Computed properties of GdSb2O4Cl (P4/mmm)

This crystal was built from NdBi2O4Cl (P4/mmm) by replacing Bi by Sb, then replacing Nd by Gd.

Structure relaxed by PBEsol in the program VASP. Also run on that structure: the hybrid HSE06 (VASP) and PBEsol+SOC (VASP).

Computing times, on virtual CPUs of a shared Intel Xeon server
Method | k-points | One run
PBEsol (VASP) | 9×9×4 | 1.9 min on 8 CPUs
PBEsol+SOC (VASP) | 9×9×4 | 17 min on 8 CPUs
r2SCAN (VASP) | 9×9×4 | 2 min on 16 CPUs
HSE06 (VASP) | 8×8×4 | 44 min on 16 CPUs
One run is the wall time to compute the 8-atom cell from scratch, at fixed geometry with those k-points, plus any analysis of its bands, orbitals and charges, which differs between methods. HSE06 (VASP) takes its exact exchange from every second k-point along each axis.

PBEsol: Without U the 4f levels lie too near the Fermi level. HSE06: An open 4f shell can settle in one of several states. PBEsol+SOC: Without U the 4f levels lie too near the Fermi level; the spins' axis needn't be the easy one; such a functional's orbital moments tend to be too small, by 30 to 50% in metallic Fe and Co and several times over in CoO; the orbital moments and any gap depend on which of an open shell's states the run finds, which needn't be the lowest. Bulk GdSb2O4Cl was computed with parallel spins. At its relaxed geometry under PBEsol, one antiparallel start ends within 15 meV per magnetic atom, so the true order is left open.

Tetragonal, P4/mmm (No. 123), with a = 3.777 Å, c = 8.654 Å
O 4i (0, 1/2, 0.165)
Cl 1b (0, 0, 1/2)
Gd 1a (0, 0, 0)
Sb 2h (1/2, 1/2, 0.286)

At 0 K, N12 in the program VASP finds no imaginary vibration at the zone centre.

Property | Method and value
Band gap (eV) | PBEsol gives 0.64, HSE06 gives 1.56, PBEsol+SOC gives 0.62
Formation energy (eV/atom) | PBEsol gives −2.116
Spin moment per atom (μB) | PBEsol gives 0.88, HSE06 gives 0.88, PBEsol+SOC gives 0.87
Volume per atom (Å³) | PBEsol gives 15.44
Bulk modulus (GPa) | PBEsol gives 85
Harmonic-mean electron mass (m_e) | PBEsol+SOC gives 0.257

In PBEsol the valence edge is mainly Cl p, O p and Sb s; the conduction edge is mainly Sb p.